Relaxed structures: SrAl2Si2

Films of SrAl2Si2 with (10-11) faces were cut to different thicknesses. Each has the bulk's composition, and bare surfaces. Indices refer to the conventional cell of the ordered crystal (P-3m1). The in-plane lattice was held at the bulk's, and all atoms relaxed.

The (10-11) surface of SrAl2Si2 (P-3m1), 6.5 Å film, relaxed in PBE (Quantum ESPRESSO):
10
Lattice="8.5358 0.0005 0 -1.0358 4.075 0 0 0 18.8265" pbc="T T F"
Si 0.722 2.353 6.414
Sr 6.602 1.678 7.834
Al 2.604 2.831 7.817
Al 1.289 0.328 7.864
Si 3.707 0.942 9.013
Si 7.149 3.986 9.814
Al 2.067 0.525 10.962
Al -0.284 2.097 11.01
Sr 4.253 3.25 10.993
Si 1.598 2.575 12.413

The (10-11) surface of SrAl2Si2 (P-3m1), 9.8 Å film, relaxed in PBE (Quantum ESPRESSO):
15
Lattice="8.5358 0.0005 0 -1.0358 4.075 0 0 0 22.0983" pbc="T T F"
Si 0.721 2.352 6.443
Al 2.634 2.839 7.8
Al 1.332 0.339 7.872
Sr 6.63 1.685 7.853
Si 3.749 0.953 8.993
Si 7.233 4.008 9.841
Al 2.023 0.514 10.829
Sr 4.392 3.285 11.049
Al 7.796 1.982 11.269
Si 1.55 2.563 12.257
Si 6.071 1.543 13.105
Sr 3.19 0.811 14.246
Al -0.049 2.157 14.226
Al 6.149 3.732 14.299
Si 0.563 0.143 15.656

The (10-11) surface of SrAl2Si2 (P-3m1), 13.1 Å film, relaxed in PBE (Quantum ESPRESSO):
20
Lattice="8.5358 0.0005 0 -1.0358 4.075 0 0 0 25.37" pbc="T T F"
Si 0.755 2.361 6.462
Sr 6.621 1.683 7.823
Al 2.673 2.849 7.821
Al 1.354 0.344 7.881
Si 3.76 0.956 9.036
Si 7.223 4.005 9.801
Al 2.001 0.509 10.853
Sr 4.424 3.294 11.068
Al 7.828 1.99 11.221
Si 1.569 2.568 12.263
Si 6.178 1.57 13.107
Al -0.081 2.149 14.149
Sr 3.323 0.845 14.302
Al 5.746 3.63 14.517
Si 0.525 0.133 15.57
Si 3.987 3.183 16.334
Al 5.075 1.29 17.549
Sr 1.126 2.455 17.547
Al 6.393 3.794 17.489
Si 6.992 1.777 18.908
